Relaxed structures: TiCu6Al

In TiCu6Al, a fraction x of the Al atoms was replaced by Ni. Every composition used one cell of 16 atoms with 2 of these sites, and the atoms and the lattice relaxed.

TiCu6Al (Pmm2), relaxed in LDA (CP2K):
{"group": "Pmm2", "cell": {"a": 4.228, "b": 5.048, "c": 4.454}, "sites": [["Al", "1a", 0, 0, 0.6474], ["Cu", "1b", 0, 0.5, 0.6712], ["Cu", "1c", 0.5, 0, 0.3373], ["Cu", "2g", 0, 0.2493, 0.1561], ["Cu", "2h", 0.5, 0.2442, 0.8429], ["Ti", "1d", 0.5, 0.5, 0.3462]]}

Ti2Cu12AlNi (Fmm2), relaxed in PBEsol (VASP):
{"group": "Fmm2", "cell": {"a": 8.476, "b": 10.213, "c": 8.866}, "sites": [["Al", "4a", 0, 0, 0.1732], ["Cu", "8c", 0, 0.1221, 0.4218], ["Cu", "8c", 0, 0.1233, 0.9168], ["Cu", "8c", 0, 0.2492, 0.1615], ["Cu", "8d", 0.2469, 0, 0.8323], ["Cu", "16e", 0.2469, 0.1208, 0.582], ["Ni", "4a", 0, 0, 0.6717], ["Ti", "8b", 0.25, 0.25, 0.3313]]}

Ti2Cu12AlNi (Fmm2), relaxed in LDA (CP2K):
{"group": "Fmm2", "cell": {"a": 8.408, "b": 10.123, "c": 8.778}, "sites": [["Al", "4a", 0, 0, 0.1726], ["Cu", "8c", 0, 0.1221, 0.4213], ["Cu", "8c", 0, 0.1233, "11/12"], ["Cu", "8c", 0, 0.2487, 0.1619], ["Cu", "8d", 0.2473, 0, 0.832], ["Cu", "16e", 0.247, 0.1209, 0.5822], ["Ni", "4a", 0, 0, 0.6713], ["Ti", "8b", 0.25, 0.25, 0.3316]]}

TiCu6Ni (Pmm2), relaxed in r2SCAN (VASP):
{"group": "Pmm2", "cell": {"a": 4.191, "b": 5.205, "c": 4.378}, "sites": [["Cu", "1b", 0, 0.5, 0.6849], ["Cu", "1c", 0.5, 0, 0.3345], ["Cu", "2g", 0, 0.2407, 0.166], ["Cu", "2h", 0.5, 0.2375, 0.8305], ["Ni", "1a", 0, 0, 0.6575], ["Ti", "1d", 0.5, 0.5, 0.3302]]}

TiCu6Ni (Pmm2), relaxed in PBEsol (VASP):
{"group": "Pmm2", "cell": {"a": 4.175, "b": 5.172, "c": 4.363}, "sites": [["Cu", "1b", 0, 0.5, 0.6825], ["Cu", "1c", 0.5, 0, 0.335], ["Cu", "2g", 0, 0.2416, 0.1659], ["Cu", "2h", 0.5, 0.2385, 0.8309], ["Ni", "1a", 0, 0, 0.6583], ["Ti", "1d", 0.5, 0.5, 0.3306]]}

TiCu6Ni (Pmm2), relaxed in LDA (CP2K):
{"group": "Pmm2", "cell": {"a": 4.143, "b": 5.127, "c": 4.321}, "sites": [["Cu", "1b", 0, 0.5, 0.6814], ["Cu", "1c", 0.5, 0, 0.335], ["Cu", "2g", 0, 0.2419, 0.1663], ["Cu", "2h", 0.5, 0.239, 0.8308], ["Ni", "1a", 0, 0, 0.659], ["Ti", "1d", 0.5, 0.5, 0.3305]]}
